Computed properties of Ca4GeTe4S (I4)

Ca4GeTe4S was derived from Ca4GeS5 (I4) by replacing 80% of the S by Te in an ordered pattern.

VASP relaxed the cell in HSE06, with PBE PAW potentials (S, Ca_sv, Ge_d, Te_GW), a 500 eV cutoff, Gaussian smearing of 0.02 eV, 25% exact exchange screened at 0.2 1/Å, and energies, forces and stresses corrected to twice the k-points along each axis by r2SCAN's change. A copy was also relaxed with r2SCAN (VASP) and the machine-learned potential PET-OMAD-S.

Computing times, on virtual CPUs of a shared Intel Xeon server
Method | k-points | One run
HSE06 (VASP) | 2×2×2 | not given
r2SCAN (VASP) | 5×5×5 | not given
TPSS (VASP) | 5×5×5 | not given
TASK (GPAW) | 5×5×5 | 11 min on 2 CPUs
PET-OMAD-S | n/a | under 1 s on 1 CPU
One run is the wall time to compute the 10-atom cell from scratch, at fixed geometry with those k-points, plus any analysis of its bands, orbitals and charges, which differs between methods. Semilocal runs correct the energies, forces and stresses of HSE06 (VASP) for a coarse k-mesh, and a single run's time leaves them out.

Spin-orbit coupling is left out of the properties listed below, though the crystal holds Te. The formation energy's elemental references include the S8 molecule. Optical values are for the mean permittivity over polarisations, from direct transitions, broadened by 0.1 eV or more, and lack excitons, local fields and phonons. They have a k-mesh of their own (8×8×8), which can leave them a few per cent off. For HSE06 they come from its own bands, often on a coarser mesh. The onset of absorption is not the band gap. In tests on known crystals, it was typically 23% too low in PBEsol and 8% too low in r2SCAN, but 9% too high with the hybrid HSE06. The HSE06 k-mesh is coarse, which can put its gap about 0.1 eV off.

Method | Band gap (eV) | Formation energy (eV/atom) | Volume per atom (Å³) | Onset of strong absorption (10 per μm), in eV
HSE06 | 2.36 | −1.511 | 30.26 | 3.17
r2SCAN | 2.00 | −1.582 | 30.36 | 2.77
PET-OMAD-S | n/a | −1.395 | 29.02 | n/a

In HSE06 the gap is indirect; the conduction edge is mainly Ca d.

At 0 K, PET-OMAD-S finds no imaginary vibration in a supercell of 80 atoms. Its HSE06 energy of mixing from Ca4GeS5 and Ca4GeTe5 in the I4 structure is +22 meV/atom.

The crystal is tetragonal (I4). Its primitive cell in POSCAR format:
Ca4GeTe4S
1.0
-4.8912 4.8912 3.1618
4.8912 -4.8912 3.1618
4.8912 4.8912 -3.1618
S Te Ca Ge
1 4 4 1
Direct
0.9456 0.9456 0
0.592 0.7919 0.3867
0.2053 0.592 0.8001
0.4053 0.2053 0.6133
0.7919 0.4053 0.1999
0.0905 0.2812 0.3781
0.7125 0.0905 0.8093
0.9031 0.7125 0.6219
0.2812 0.9031 0.1907
0.5631 0.5631 0